In6GaN2Sb5 (R3m)

This crystal was derived from In6GaAs2Sb5 (R3m; itself made from InSb by substitution) by replacing As by N.

Method
The geometry is from r2SCAN (VASP, 520 eV cutoff) under symmetry constraints. Values from PBEsol (Quantum ESPRESSO) and the machine-learned potential MACE-MPA-0 follow a separate relaxation.

Computing times, on virtual CPUs of a shared Intel Xeon server
Method | k-points | One run
r2SCAN (VASP) | 8×8×8 | not given
PBEsol (Quantum ESPRESSO) | 8×8×8 | 9.6 min on 16 CPUs
MACE-MPA-0 | n/a | under 1 s on 1 CPU
One run is the wall time to compute the 14-atom cell from scratch, at fixed geometry with those k-points, plus any analysis of its bands, orbitals and charges, which differs between methods.

A machine-learned potential finds that this structure, once disturbed, distorts and gains at least 187 meV per atom. The density of states is a broadened average over interpolated bands, and can be 20% or more from the value at the Fermi level itself.

Properties
Formation energy (eV/atom): r2SCAN gives 0.135, PBEsol gives 0.243, MACE-MPA-0 gives 0.203
Volume per atom (Å³): r2SCAN gives 28.70, PBEsol gives 28.05, MACE-MPA-0 gives 29.34
Density of states within 0.4 eV of E_F (states/eV per atom): r2SCAN gives 0.15

It has no band gap in r2SCAN.

Stability
At 0 K, MACE-MPA-0 finds it unstable, with imaginary vibration at the zone centre (down to 173i cm⁻¹). In r2SCAN it is unstable against its elements.

Structure
The crystal is trigonal (R3m). Its primitive cell in extended XYZ format, in Å:
14
Lattice="-4.3345 0 0 2.1672 -3.7538 0 2.1672 1.2513 24.6966" pbc="T T T"
Ga -2.167 -1.251 6.899
N 0 0 7.309
N -2.167 -1.251 5.017
In 0 0 0.643
In 0 0 21.38
In 2.167 -1.251 17.424
In 0 -2.503 13.457
In 0 0 9.435
In 0 -2.503 4.623
Sb 0 -2.503 22.523
Sb 0 0 18.572
Sb 2.167 -1.251 14.624
Sb 0 -2.503 10.679
Sb 0 -2.503 1.769